Relaxed structures: BiSbTe3

In a sheet of BiSbTe3, every Te atom was replaced by S or Se. Each began in the structure of BiSbTe3, and the atoms and the in-plane lattice relaxed within its symmetry.

A sheet of BiSbS3, relaxed in PBE (VASP):
10
Lattice="6.9135 0 0 0 3.9866 0 0 0 19.6444" pbc="T T F"
S 1.066 1.993 6.523
S 4.695 0 6.551
Bi 2.297 0 7.971
Sb 5.781 1.993 7.969
S 0 0 9.822
S 3.457 1.993 9.822
Bi 4.616 0 11.673
Sb 1.133 1.993 11.675
S 2.219 0 13.094
S 5.848 1.993 13.122

A sheet of BiSbSe3, relaxed in PBE (VASP):
10
Lattice="7.1535 0 0 0 4.1221 0 0 0 19.9796" pbc="T T F"
Se 4.849 0 6.527
Se 1.108 2.061 6.489
Bi 2.379 0 8.053
Sb 5.977 2.061 8.078
Se 0 0 9.99
Se 3.577 2.061 9.99
Bi 4.774 0 11.926
Sb 1.176 2.061 11.902
Se 2.304 0 13.453
Se 6.046 2.061 13.49
